Relaxed structures: PdAuSn8

Biaxial strain was applied to PdAuSn8 in the (001) plane. Positive strain is tensile. Indices refer to the conventional cell of the ordered crystal (C2). The atoms and the rest of the lattice relaxed, so that the only stress is the imposed one.

PdAuSn8 (C222), -1% biaxial strain in the (001) plane, relaxed in PBEsol:
{"group": "C222", "cell": {"a": 6.4, "b": 11.389, "c": 6.547}, "sites": [["Au", "2c", 0, 0.5, 0.5], ["Pd", "2a", 0, 0, 0], ["Sn", "8l", 0.1555, 0.1293, 0.6742], ["Sn", "8l", 0.167, 0.3734, 0.1628]]}

PdAuSn8 (C222), +1% biaxial strain in the (001) plane, relaxed in PBEsol:
{"group": "C222", "cell": {"a": 6.529, "b": 11.619, "c": 6.442}, "sites": [["Au", "2c", 0, 0.5, 0.5], ["Pd", "2a", 0, 0, 0], ["Sn", "8l", 0.1599, 0.129, 0.6731], ["Sn", "8l", 0.1715, 0.3733, 0.1616]]}

PdAuSn8 (C222), +2% biaxial strain in the (001) plane, relaxed in PBEsol:
{"group": "C222", "cell": {"a": 6.594, "b": 11.734, "c": 6.387}, "sites": [["Au", "2c", 0, 0.5, 0.5], ["Pd", "2a", 0, 0, 0], ["Sn", "8l", 0.1623, 0.1288, 0.6724], ["Sn", "8l", 0.1739, 0.3732, 0.1611]]}

PdAuSn8 (C222), +2% biaxial strain in the (001) plane, other dimensions held, relaxed in PBEsol:
{"group": "C222", "cell": {"a": 6.594, "b": 11.734, "c": 6.497}, "sites": [["Au", "2c", 0, 0.5, 0.5], ["Pd", "2a", 0, 0, 0], ["Sn", "8l", 0.161, 0.1277, 0.6731], ["Sn", "8l", 0.1728, 0.3743, 0.1614]]}
